Crystal record: VNb2CN2 (I4/mmm)

VNb2CN2 was modelled from ZrNb2CN2 (I4/mmm; itself made from NbN by substitution) by replacing Zr by V.

Method
Our DFT code relaxed the cell in r2SCAN, with our DFT code's soft PAW datasets, plane waves to 500 eV, Gaussian smearing of 0.1 eV. A copy was also relaxed with PBEsol (our DFT code).

Computing times, on virtual CPUs of a shared Intel Xeon (Granite Rapids) server
Method | k-points | One run
r2SCAN (our DFT code) | 11×11×11 | 52 s on 1 CPU
r2SCAN (VASP) | 11×11×11 | not given
PBEsol (our DFT code) | 11×11×11 | 27 s on 1 CPU
r2SCAN+D3(BJ)+SOC (our DFT code) | 11×11×11 | 2.1 min on 4 CPUs
One run is the wall time to compute the 6-atom cell from scratch, at fixed geometry with those k-points, plus any analysis of its bands, orbitals and charges, which differs between methods.

The formation energy's elemental references include diamond-cubic C. The plasma energy is the unscreened one, from the bands' slopes on the Fermi surface, which was sampled on a fine grid of its own, and not on the k-mesh. It is not the plasmon's energy, which is shifted by transitions between bands. Among metals that have been measured, Drude fits to optical data mostly come within 10% of such values for simple and noble metals. They are up to about 40% lower for transition metals and their compounds, and lower still for strongly correlated ones. The mean over directions is a root mean square, and can be far from the value in any one direction: here the values in the basal plane and along c differ by a factor of up to 4.7. The product ρλ of resistivity and mean free path follows from the Fermi surface alone, which was sampled on a fine grid of its own, and not on the k-mesh. It assumes one mean free path λ for all electrons, and gives neither ρ nor λ by itself. The smaller it is, the less resistivity a thin film's or wire's surfaces add. As a guide to real films it is rough: among metals that have been measured, fits to resistivity against thickness match it for some, and are larger for most, at times tenfold. The mean over directions is a harmonic one, and can be far from the value in any one direction: here the values in the basal plane and along c differ more than tenfold.

Structure
{"space_group": "I4/mmm (No. 139)", "abc_angstrom": [3.058, 3.058, 13.355], "angles": [90, 90, 90], "sites": [["C", "2a", 0, 0, 0], ["N", "4e", 0, 0, 0.3334], ["V", "2b", 0, 0, 0.5], ["Nb", "4e", 0, 0, 0.1515]]}

Properties
Formation energy (eV/atom): r2SCAN gives −0.971, PBEsol gives −0.955
Volume per atom (Å³): r2SCAN gives 10.41, PBEsol gives 10.11
Drude plasma energy (mean over directions), in eV: r2SCAN gives 6.97, PBEsol gives 7.45
Resistivity times mean free path, ρλ (mean over directions), in 10⁻¹⁶ Ω m²: r2SCAN gives 6.89, PBEsol gives 5.62

It has no band gap in r2SCAN, and the states at the Fermi level are mainly V d and Nb d.

Stability
At 0 K, PBEsol finds an imaginary vibration in a supercell of 162 atoms, which may only come from too few k-points.